Relaxed structures: Ca2Al2O5

Hydrostatic pressure was applied to Ca2Al2O5. The atoms and the lattice relaxed at each pressure.

Ca2Al2O5 (Ima2), at 2 GPa, relaxed in HSE06 (VASP):
{"group": "Ima2", "cell": {"a": 14.325, "b": 5.392, "c": 5.211}, "sites": [["Al", "4a", 0, 0, 0.484], ["Al", "4b", 0.25, 0.5746, 0.0328], ["Ca", "8c", 0.1074, 0.0247, 0.991], ["O", "4b", 0.25, 0.6365, 0.3693], ["O", "8c", 0.0105, 0.7476, 0.2351], ["O", "8c", 0.1413, 0.0565, 0.4686]]}

Ca2Al2O5 (Ima2), at 2 GPa, relaxed in PBEsol (VASP):
{"group": "Ima2", "cell": {"a": 14.297, "b": 5.384, "c": 5.203}, "sites": [["Al", "4a", 0, 0, 0.4838], ["Al", "4b", 0.25, 0.5735, 0.0328], ["Ca", "8c", 0.1072, 0.0245, 0.9909], ["O", "4b", 0.25, 0.6337, 0.3719], ["O", "8c", 0.011, 0.7472, 0.2353], ["O", "8c", 0.1406, 0.0579, 0.4673]]}

Ca2Al2O5 (Ima2), at 2 GPa, relaxed in r2SCAN (VASP):
{"group": "Ima2", "cell": {"a": 14.344, "b": 5.387, "c": 5.209}, "sites": [["Al", "4a", 0, 0, 0.516], ["Al", "4b", 0.25, 0.0742, 0.4674], ["Ca", "8c", 0.1074, 0.5237, 0.5094], ["O", "4b", 0.25, 0.1366, 0.131], ["O", "8c", 0.0103, 0.2476, 0.2648], ["O", "8c", 0.141, 0.5555, 0.0309]]}

Ca2Al2O5 (Ima2), at 4 GPa, relaxed in HSE06 (VASP):
{"group": "Ima2", "cell": {"a": 14.274, "b": 5.369, "c": 5.187}, "sites": [["Al", "4a", 0, 0, 0.4839], ["Al", "4b", 0.25, 0.5741, 0.0327], ["Ca", "8c", 0.1074, 0.0243, 0.9912], ["O", "4b", 0.25, 0.6355, 0.3702], ["O", "8c", 0.0107, 0.7474, 0.2351], ["O", "8c", 0.1412, 0.0568, 0.468]]}

Ca2Al2O5 (Ima2), at 4 GPa, relaxed in PBEsol (VASP):
{"group": "Ima2", "cell": {"a": 14.247, "b": 5.361, "c": 5.179}, "sites": [["Al", "4a", 0, 0, 0.4837], ["Al", "4b", 0.25, 0.573, 0.0327], ["Ca", "8c", 0.1072, 0.0241, 0.9911], ["O", "4b", 0.25, 0.6328, 0.3728], ["O", "8c", 0.0112, 0.7471, 0.2353], ["O", "8c", 0.1405, 0.0582, 0.4667]]}

Ca2Al2O5 (Ima2), at 4 GPa, relaxed in r2SCAN (VASP):
{"group": "Ima2", "cell": {"a": 14.296, "b": 5.365, "c": 5.186}, "sites": [["Al", "4a", 0, 0, 0.5161], ["Al", "4b", 0.25, 0.0737, 0.4674], ["Ca", "8c", 0.1074, 0.5234, 0.5092], ["O", "4b", 0.25, 0.1358, 0.1303], ["O", "8c", 0.0105, 0.2474, 0.2648], ["O", "8c", 0.1409, 0.5558, 0.0315]]}

Ca2Al2O5 (Ima2), at 8 GPa, relaxed in HSE06 (VASP):
{"group": "Ima2", "cell": {"a": 14.183, "b": 5.329, "c": 5.145}, "sites": [["Al", "4a", 0, 0, 0.5162], ["Al", "4b", 0.25, 0.0733, 0.4674], ["Ca", "8c", 0.1074, 0.5237, 0.5086], ["O", "4b", 0.25, 0.134, 0.1283], ["O", "8c", 0.011, 0.2472, 0.2648], ["O", "8c", 0.141, 0.5572, 0.033]]}

Ca2Al2O5 (Ima2), at 8 GPa, relaxed in PBEsol (VASP):
{"group": "Ima2", "cell": {"a": 14.158, "b": 5.319, "c": 5.134}, "sites": [["Al", "4a", 0, 0, 0.5165], ["Al", "4b", 0.25, 0.0722, 0.4673], ["Ca", "8c", 0.1072, 0.5234, 0.5088], ["O", "4b", 0.25, 0.1311, 0.1255], ["O", "8c", 0.0115, 0.2469, 0.2646], ["O", "8c", 0.1403, 0.5586, 0.0343]]}

Ca2Al2O5 (Ima2), at 8 GPa, relaxed in r2SCAN (VASP):
{"group": "Ima2", "cell": {"a": 14.208, "b": 5.324, "c": 5.143}, "sites": [["Al", "4a", 0, 0, 0.5162], ["Al", "4b", 0.25, 0.0729, 0.4675], ["Ca", "8c", 0.1075, 0.5228, 0.509], ["O", "4b", 0.25, 0.1342, 0.1287], ["O", "8c", 0.0108, 0.2473, 0.2647], ["O", "8c", 0.1407, 0.5561, 0.0324]]}
